Crystal record: CaPbSn2O6 (P4mm)

CaPbSn2O6 was derived from CaPbTi2O6 (P4mm; itself made from PbTiO3 by substitution) by replacing Ti by Sn.

We optimised the atoms and lattice with plane-wave PBEsol in VASP, keeping the symmetry. We then ran r2SCAN (VASP) on the result.

Computing times, on virtual CPUs of a shared server
Method | k-points | One run
PBEsol (VASP) | 7×7×3 | 2.2 min on 1 CPU
r2SCAN (VASP) | 7×7×3 | 5.8 min on 1 CPU
One run is the wall time to compute the 10-atom cell from scratch, at fixed geometry with those k-points, plus any analysis of its bands, orbitals and charges, which differs between methods.

A machine-learned potential finds that this structure, once disturbed, distorts and gains at least 80 meV per atom. Spin-orbit coupling is left out of the properties listed below, though the crystal holds Pb.

The crystal is tetragonal (P4mm). Its primitive cell in fractional coordinates:
a, b, c = 4.047, 4.047, 8.254 Å; α, β, γ = 90°, 90°, 90°
O 0 0.5 0.7502
O 0.5 0 0.7502
O 0.5 0.5 0.483
O 0 0.5 0.2608
O 0.5 0 0.2608
O 0.5 0.5 0.9818
Ca 0 0 0.4278
Sn 0.5 0.5 0.7236
Sn 0.5 0.5 0.2264
Pb 0 0 0.9454

Ca has 4 O at 2.45 Å; Sn has 6 O at 1.99 to 2.13 Å; Pb has 8 O at 2.59 to 2.88 Å.

Property | Method and value
Band gap (eV) | PBEsol gives 1.32, r2SCAN gives 2.14
Formation energy (eV/atom) | PBEsol gives −1.847
Volume per atom (Å³) | PBEsol gives 13.52
Harmonic-mean electron mass (m_e) | PBEsol gives 0.255

In PBEsol the gap is indirect; the valence edge is mainly O p; the conduction edge is mainly Sn s and O s. The machine-learned potential SevenNet-l3i5 has no result, as it relaxes the parent to another structure.